Orthorhombic NaLiBi2O6 from first principles

This crystal was built from NaLiNb2O6 (Cmmm; itself made from LiTaO3 by substitution) by replacing Nb by Bi.

We optimised the atoms and lattice with plane-wave PBE in Quantum ESPRESSO, keeping the symmetry. For comparison we relaxed it with the machine-learned potential MACE-MPA-0.

Computing times, on virtual CPUs of a shared server
Method | k-points | One run
PBE (Quantum ESPRESSO) | 6×6×8 | 1.9 min on 6 CPUs
r2SCAN (VASP) | 6×6×8 | not given
MACE-MPA-0 | n/a | under 1 s on 1 CPU
One run is the wall time to compute the 10-atom cell from scratch, at fixed geometry with those k-points, plus any analysis of its bands, orbitals and charges, which differs between methods.

A machine-learned potential finds that this structure, once disturbed, distorts and gains at least 100 meV per atom. The density of states is a broadened average over interpolated bands, and can be 20% or more from the value at the Fermi level itself. The orbitals' densities at the program's own Fermi level add up to more than the PBE density of states. Two such values in three are over 10% too low, and some by half.

Property | PBE | MACE-MPA-0
Formation energy (eV/atom) | −1.023 | −1.214
Volume per atom (Å³) | 13.75 | 13.72
Bulk modulus (GPa) | n/a | 100
Density of states at E_F (states/eV per atom) | 0.10 | n/a

It has no band gap in PBE, and the states at the Fermi level are mainly O p.

At 0 K, MACE-MPA-0 finds it unstable, with imaginary vibration at the zone centre (down to 198i cm⁻¹).

The crystal is orthorhombic (Cmmm). Its primitive cell in JSON:
{"lattice_angstrom": [[4.0307, -4.0547, 0.0], [4.0307, 4.0547, 0.0], [0.0, 0.0, 4.2063]], "species": ["Li", "O", "O", "O", "O", "O", "O", "Na", "Bi", "Bi"], "fractional": [[0.5, 0.5, 0.5], [0.0, 0.5, 0.5], [0.8344, 0.1656, 0.0], [0.6627, 0.6627, 0.0], [0.5, 0.0, 0.5], [0.3373, 0.3373, 0.0], [0.1656, 0.8344, 0.0], [0.0, 0.0, 0.5], [0.0, 0.5, 0.0], [0.5, 0.0, 0.0]]}